Relaxed structures: Sr2AlSbO6

A uniaxial stress strained Sr2AlSbO6 along [110]. Positive strain is tensile. Indices refer to the conventional cell of the ordered crystal (Fm-3m). The atoms and the rest of the lattice relaxed, so that the only stress is the imposed one.

Sr2AlSbO6 (Fm-3m), relaxed in LAK (VASP):
{"group": "Fm-3m", "cell": {"a": 7.81}, "sites": [["Al", "4b", 0, 0, 0.5], ["O", "24e", 0, 0, 0.2534], ["Sb", "4a", 0, 0, 0], ["Sr", "8c", 0.25, 0.25, 0.25]]}

Sr2AlSbO6 (Fm-3m), relaxed in PBE+D4 (CP2K):
{"group": "Fm-3m", "cell": {"a": 7.87}, "sites": [["Al", "4b", 0, 0, 0.5], ["O", "24e", 0, 0, 0.256], ["Sb", "4a", 0, 0, 0], ["Sr", "8c", 0.25, 0.25, 0.25]]}

Sr2AlSbO6 (Fm-3m), +0.75% uniaxial strain along [110], relaxed in PBE (VASP):
{"group": "Immm", "cell": {"a": 5.554, "b": 5.599, "c": 7.838}, "sites": [["Al", "2c", 0, 0, 0.5], ["O", "4i", 0, 0, 0.2545], ["O", "8n", 0.2463, 0.2464, 0.5], ["Sb", "2a", 0, 0, 0], ["Sr", "4j", 0, 0.5, 0.2496]]}

Sr2AlSbO6 (Fm-3m), +0.75% uniaxial strain along [110], relaxed in LAK (VASP):
{"group": "Immm", "cell": {"a": 5.52, "b": 5.564, "c": 7.789}, "sites": [["Al", "2c", 0, 0, 0.5], ["O", "4i", 0, 0, 0.2539], ["O", "8n", 0.247, 0.247, 0.5], ["Sb", "2a", 0, 0, 0], ["Sr", "4j", 0, 0.5, 0.2496]]}

Sr2AlSbO6 (Fm-3m), +0.75% uniaxial strain along [110], relaxed in PBE+D4 (CP2K):
{"group": "Immm", "cell": {"a": 5.562, "b": 5.607, "c": 7.851}, "sites": [["Al", "2c", 0, 0, 0.5], ["O", "4i", 0, 0, 0.2564], ["O", "8n", 0.2444, 0.2443, 0.5], ["Sb", "2a", 0, 0, 0], ["Sr", "4j", 0, 0.5, 0.2496]]}

Sr2AlSbO6 (Fm-3m), +1.5% uniaxial strain along [110], relaxed in PBE (VASP):
{"group": "Immm", "cell": {"a": 5.551, "b": 5.641, "c": 7.818}, "sites": [["Al", "2c", 0, 0, 0.5], ["O", "4i", 0, 0, 0.255], ["O", "8n", 0.2467, 0.2468, 0.5], ["Sb", "2a", 0, 0, 0], ["Sr", "4j", 0, 0.5, 0.2493]]}

Sr2AlSbO6 (Fm-3m), +1.5% uniaxial strain along [110], relaxed in LAK (VASP):
{"group": "Immm", "cell": {"a": 5.517, "b": 5.606, "c": 7.768}, "sites": [["Al", "2c", 0, 0, 0.5], ["O", "4i", 0, 0, 0.2544], ["O", "8n", 0.2473, 0.2475, 0.5], ["Sb", "2a", 0, 0, 0], ["Sr", "4j", 0, 0.5, 0.2493]]}

Sr2AlSbO6 (Fm-3m), +1.5% uniaxial strain along [110], relaxed in PBE+D4 (CP2K):
{"group": "Immm", "cell": {"a": 5.559, "b": 5.648, "c": 7.832}, "sites": [["Al", "2c", 0, 0, 0.5], ["O", "4i", 0, 0, 0.2569], ["O", "8n", 0.2447, 0.2446, 0.5], ["Sb", "2a", 0, 0, 0], ["Sr", "4j", 0, 0.5, 0.2492]]}

Sr2AlSbO6 (Fm-3m), +2.25% uniaxial strain along [110], relaxed in PBE (VASP):
{"group": "Immm", "cell": {"a": 5.549, "b": 5.682, "c": 7.799}, "sites": [["Al", "2c", 0, 0, 0.5], ["O", "4i", 0, 0, 0.2555], ["O", "8n", 0.247, 0.2473, 0.5], ["Sb", "2a", 0, 0, 0], ["Sr", "4j", 0, 0.5, 0.249]]}

Sr2AlSbO6 (Fm-3m), +2.25% uniaxial strain along [110], relaxed in LAK (VASP):
{"group": "Immm", "cell": {"a": 5.516, "b": 5.647, "c": 7.748}, "sites": [["Al", "2c", 0, 0, 0.5], ["O", "4i", 0, 0, 0.2549], ["O", "8n", 0.2476, 0.248, 0.5], ["Sb", "2a", 0, 0, 0], ["Sr", "4j", 0, 0.5, 0.249]]}

Sr2AlSbO6 (Fm-3m), +2.25% uniaxial strain along [110], relaxed in PBE+D4 (CP2K):
{"group": "Immm", "cell": {"a": 5.557, "b": 5.69, "c": 7.814}, "sites": [["Al", "2c", 0, 0, 0.5], ["O", "4i", 0, 0, 0.2573], ["O", "8n", 0.245, 0.245, 0.5], ["Sb", "2a", 0, 0, 0], ["Sr", "4j", 0, 0.5, 0.2488]]}

Sr2AlSbO6 (Fm-3m), +2.25% uniaxial strain along [110], other dimensions held, relaxed in PBE (VASP):
{"group": "Immm", "cell": {"a": 5.557, "b": 5.682, "c": 7.859}, "sites": [["Al", "2c", 0, 0, 0.5], ["O", "4i", 0, 0, 0.2547], ["O", "8n", 0.2469, 0.2471, 0.5], ["Sb", "2a", 0, 0, 0], ["Sr", "4j", 0, 0.5, 0.249]]}

Sr2AlSbO6 (Fm-3m), +2.25% uniaxial strain along [110], other dimensions held, relaxed in LAK (VASP):
{"group": "Immm", "cell": {"a": 5.523, "b": 5.647, "c": 7.811}, "sites": [["Al", "2c", 0, 0, 0.5], ["O", "4i", 0, 0, 0.254], ["O", "8n", 0.2475, 0.2478, 0.5], ["Sb", "2a", 0, 0, 0], ["Sr", "4j", 0, 0.5, 0.249]]}

Sr2AlSbO6 (Fm-3m), +2.25% uniaxial strain along [110], other dimensions held, relaxed in PBE+D4 (CP2K):
{"group": "Immm", "cell": {"a": 5.565, "b": 5.69, "c": 7.87}, "sites": [["Al", "2c", 0, 0, 0.5], ["O", "4i", 0, 0, 0.2567], ["O", "8n", 0.2449, 0.2448, 0.5], ["Sb", "2a", 0, 0, 0], ["Sr", "4j", 0, 0.5, 0.2488]]}
